Orthorhombic BAl3P3Sb from first principles

BAl3P3Sb was derived from GaAl3P3As (Pmm2; itself made from AlP by substitution) by replacing As by Sb, then replacing Ga by B.

How was it computed?
We optimised the atoms and lattice with plane-wave r2SCAN in our DFT code, keeping the symmetry. For comparison we relaxed it with PBEsol (our DFT code) and the machine-learned potential PET-MAD-S 1.6.

Computing times, on virtual CPUs of a shared AMD EPYC server
Method | k-points | One run
r2SCAN (our DFT code) | 9×9×3 | 43 s on 1 CPU
r2SCAN (VASP) | 9×9×3 | not given
PBEsol (our DFT code) | 9×9×3 | 22 s on 1 CPU
LAK (VASP) | 9×9×3 | not given
HSE06 (our DFT code) | 9×9×3 | 50 s on 4 CPUs
PET-MAD-S 1.6 | n/a | under 1 s on 1 CPU
One run is the wall time to compute the 8-atom cell from scratch, at fixed geometry with those k-points, plus any analysis of its bands, orbitals and charges, which differs between methods.

The formation energy's elemental references include orthorhombic P. The hardness isn't simulated, but is estimated as 0.151 times the shear modulus, by Teter's empirical rule. In tests on known covalent crystals, that was typically within 20% of the measured hardness, and at times 50% off. It leaves out the hardening of real samples by alloying, dopants and other defects.

Where are the atoms?
Orthorhombic, Pmm2 (No. 25), with a = 3.787 Å, b = 3.796 Å, c = 11.175 Å
Al 1a (0, 0, 0.9623), 1d (1/2, 1/2, 0.2727), 1a (0, 0, 0.5222)
P 1b (0, 1/2, 0.3973), 1c (1/2, 0, 0.6481), 1b (0, 1/2, 0.8371)
B 1d (1/2, 1/2, 0.7426)
Sb 1c (1/2, 0, 0.1178)

What does the calculation predict?
Method | Formation energy (eV/atom) | Volume per atom (Å³) | Bulk modulus (GPa) | Vickers hardness estimate (GPa)
r2SCAN | −0.258 | 20.08 | n/a | n/a
PBEsol | −0.146 | 19.80 | 85 | 5.6
PET-MAD-S 1.6 | −0.269 | 19.97 | 83 | 6.6

It has no band gap in r2SCAN.

What is known of its stability?
At 0 K, PBEsol finds no imaginary vibration at the zone centre.